Crystal record: Hf3Nb3Ge2Si (P-62m)

This crystal was derived from Ti3Nb3Ge2Si (P-62m) by replacing Ti by Hf.

How was it computed?
r2SCAN: meta-GGA DFT (VASP), gave the structure
PBEsol: plane-wave DFT (GPAW), relaxed for itself
SevenNet-0: machine-learned potential, relaxed for itself

Computing times, on virtual CPUs of a shared AMD EPYC server
Method | k-points | One run
r2SCAN (VASP) | 6×6×9 | not given
PBEsol (GPAW) | 6×6×9 | 2.7 min on 2 CPUs
mBEEF (VASP) | 6×6×9 | not given
rSCAN (VASP) | 6×6×9 | not given
SevenNet-0 | n/a | under 1 s on 1 CPU
One run is the wall time to compute the 9-atom cell from scratch, at fixed geometry with those k-points, plus any analysis of its bands, orbitals and charges, which differs between methods.

Optical values are for the mean permittivity over polarisations, from direct transitions, broadened by 0.1 eV or more, and lack excitons, local fields and phonons. They have a k-mesh of their own (8×8×12), which can leave them a few per cent off. Free electrons have Gaussian fillings of 0.2 eV here, and an assumed damping of 0.1 eV. In tests on known metals, the reflectance of orange or red light was typically 5 points off, but up to 30 in coloured ones such as copper and gold. In tests on known crystals, the index and extinction at 193 nm were typically 0.1 off, and at times 0.6.

Where are the atoms?
The crystal is hexagonal (P-62m). Its primitive cell in JSON:
{"lattice_angstrom": [[7.1395, 0.0, 0.0], [-3.5697, 6.183, 0.0], [0.0, 0.0, 3.6623]], "species": ["Si", "Hf", "Hf", "Hf", "Ge", "Ge", "Nb", "Nb", "Nb"], "fractional": [[0.0, 0.0, 0.5], [0.0, 0.7435, 0.0], [0.7435, 0.0, 0.0], [0.2565, 0.2565, 0.0], [0.6667, 0.3333, 0.0], [0.3333, 0.6667, 0.0], [0.0, 0.4118, 0.5], [0.4118, 0.0, 0.5], [0.5882, 0.5882, 0.5]]}

What is known of its stability?
At 0 K, SevenNet-0 finds it unstable, with imaginary vibration in a supercell of 18 atoms (down to 29i cm⁻¹).

What does the calculation predict?
Property | r2SCAN | PBEsol | SevenNet-0
Formation energy (eV/atom) | −0.545 | −0.526 | −0.517
Volume per atom (Å³) | 17.96 | 17.68 | 18.14
Reflectance at 589 nm (%) | 59.5 | 57.1 | n/a
Refractive index at 589 nm | 4.10 | 3.62 | n/a
Extinction coefficient at 193 nm | 1.98 | 1.80 | n/a
Bulk modulus (GPa) | n/a | n/a | 157

It has no band gap in r2SCAN, and the states at the Fermi level are mainly Nb d and Hf d.